Monoclinic Cs2NaInBr4 from first principles

This crystal was built from K2NaInI4 (P2/m) by replacing K by Cs, then replacing I by Br.

We optimised the atoms and lattice with plane-wave r2SCAN in our DFT code, keeping the symmetry. We then ran the hybrid HSE06 (our DFT code) on the result. For comparison we relaxed it with PBEsol (our DFT code) and the machine-learned potential SevenNet-l3i5.

Computing times, on virtual CPUs of a shared Intel Xeon server
Method | k-points | One run
r2SCAN (our DFT code) | 3×5×3 | 64 s on 1 CPU
PBEsol (our DFT code) | 3×5×3 | 46 s on 1 CPU
rSCAN (VASP) | 3×5×3 | not given
TASK (VASP) | 3×5×3 | not given
HSE06 (our DFT code) | 2×3×2 | 74 s on 1 CPU
r2SCANh (our DFT code) | 2×3×2 | 1.8 min on 1 CPU
SevenNet-l3i5 | n/a | under 1 s on 1 CPU
One run is the wall time to compute the 8-atom cell from scratch, at fixed geometry with those k-points, plus any analysis of its bands, orbitals and charges, which differs between methods.

The formation energy's elemental references include the Br2 molecule.

Monoclinic, P2/m (No. 10), with a = 8.357 Å, b = 4.785 Å, c = 8.362 Å, β = 108.9°
Na 1e (1/2, 1/2, 0)
Cs 1a (0, 0, 0), 1f (0, 1/2, 1/2)
In 1g (1/2, 0, 1/2)
Br 2m (0.708, 0, 0.224), 2n (0.288, 1/2, 0.245)

Cs has 6 Br at 3.52 to 3.70 Å; Na has 6 Br at 3.11 to 3.18 Å; In has 6 Br at 3.31 Å.

Property | r2SCAN | HSE06 | PBEsol | SevenNet-l3i5
Band gap (eV) | 3.07 | 3.54 | 2.60 | n/a
Formation energy (eV/atom) | −1.693 | n/a | −1.508 | −1.515
Volume per atom (Å³) | 39.54 | n/a | 37.85 | 41.47
Bulk modulus (GPa) | n/a | n/a | 16 | 13
Harmonic-mean electron mass (m_e) | 0.633 | n/a | 0.571 | n/a
Harmonic-mean hole mass (m_e) | 1.14 | n/a | 0.97 | n/a
Long-wavelength refractive index | 1.75 | n/a | 1.84 | n/a
Shear modulus (GPa) | n/a | n/a | 6 | 6

In r2SCAN the gap is indirect; the valence edge is mainly Br p and In s. TASK in the program VASP disagrees on the band gap, giving 4.45 eV.

At 0 K, r2SCAN finds a vibration that is very soft or unstable.